Relaxed structures: WTiO4

A uniaxial stress strained WTiO4 along [100]. Positive strain is tensile. Indices refer to the conventional cell of the ordered crystal (Cmmm). On the tetragonal axes of the simpler crystal in which Ti and W aren't told apart, [100] is of the type <110>. The atoms and the rest of the lattice relaxed, so that the only stress is the imposed one.

WTiO4 (Cmmm), +1.2% uniaxial strain along [100], relaxed in PBE (VASP):
{"group": "Cmmm", "cell": {"a": 6.766, "b": 6.932, "c": 2.858}, "sites": [["O", "4h", 0.2064, 0.5, 0.5], ["O", "4i", 0, 0.2084, 0], ["Ti", "2b", 0, 0.5, 0], ["W", "2d", 0, 0, 0.5]]}

WTiO4 (Cmmm), +2.4% uniaxial strain along [100], relaxed in PBE (VASP):
{"group": "Cmmm", "cell": {"a": 6.846, "b": 6.938, "c": 2.844}, "sites": [["O", "4h", 0.2078, 0.5, 0.5], ["O", "4i", 0, 0.2088, 0], ["Ti", "2b", 0, 0.5, 0], ["W", "2d", 0, 0, 0.5]]}

WTiO4 (Cmmm), +3.6% uniaxial strain along [100], relaxed in PBE (VASP):
{"group": "Cmmm", "cell": {"a": 6.926, "b": 6.942, "c": 2.831}, "sites": [["O", "4h", 0.2093, 0.5, 0.5], ["O", "4i", 0, 0.2091, 0], ["Ti", "2b", 0, 0.5, 0], ["W", "2d", 0, 0, 0.5]]}

WTiO4 (Cmmm), +3.6% uniaxial strain along [100], other dimensions held, relaxed in PBE (VASP):
{"group": "Cmmm", "cell": {"a": 6.926, "b": 6.926, "c": 2.875}, "sites": [["O", "4g", 0.2076, 0, 0], ["O", "4j", 0, 0.2918, 0.5], ["Ti", "2b", 0, 0.5, 0], ["W", "2d", 0, 0, 0.5]]}
